Trigonal ZrPt2S3Se3 from first principles

ZrPt2S3Se3 was modelled from HfPt2S3Se3 (P3m1; itself made from PtSe2 by substitution) by replacing Hf by Zr.

How was it computed?
The geometry is from r2SCAN+D3(BJ) (our DFT code, 500 eV cutoff) under symmetry constraints. Values from the hybrid HSE06+D3(BJ) (our DFT code) and rVV10 (our DFT code) follow a separate relaxation.

Computing times, on virtual CPUs of a shared AMD EPYC server
Method | k-points | One run
r2SCAN+D3(BJ) (our DFT code) | 10×10×2 | 67 s on 1 CPU
rVV10 (our DFT code) | 10×10×2 | 47 s on 1 CPU
HISS (our DFT code) | 6×6×1 | 89 s on 1 CPU
HSE06+D3(BJ) (our DFT code) | 10×10×2 | 1.7 min on 6 CPUs
One run is the wall time to compute the 9-atom cell from scratch, at fixed geometry with those k-points, plus any analysis of its bands, orbitals and charges, which differs between methods.

Spin-orbit coupling is left out of the properties listed below, though the crystal holds Pt. The formation energy's elemental references include the S8 molecule. HSE06+D3(BJ) (our DFT code): In tests on layered crystals, this functional made a layer's own lattice about 1% too small, and put the layers about 3% too close.

Where are the atoms?
The crystal is trigonal (P3m1). Its primitive cell in extended XYZ format, in Å:
9
Lattice="3.6469 0 0 -1.8235 3.1583 0 0 0 16.4022" pbc="T T T"
S 1.823 1.053 4.126
S 0 2.106 6.474
S 1.823 1.053 15.359
Se 0 2.106 1.47
Se 1.823 1.053 9.279
Se 0 2.106 12.536
Zr 0 0 10.912
Pt 0 0 0.158
Pt 0 0 5.295

What is known of its stability?
At 0 K, r2SCAN+D3(BJ) finds no imaginary vibration at the zone centre.

What does the calculation predict?
Property | r2SCAN+D3(BJ) | HSE06+D3(BJ) | rVV10
Band gap (eV) | 0.35 | 0.08 | 0.06
Formation energy (eV/atom) | −0.838 | −0.843 | −0.715
Volume per atom (Å³) | 20.99 | 19.42 | 21.67
Bulk modulus (GPa) | n/a | n/a | 47
Shear modulus (GPa) | n/a | n/a | 31

In r2SCAN+D3(BJ) the gap is indirect; the valence edge is mainly S p and Se p; the conduction edge is mainly Zr d. The hybrid HISS in our DFT code disagrees on the band gap, giving 0.87 eV. Local-orbital vdW-DF in the program SIESTA disagrees on the volume per atom, giving 23.44 Å³.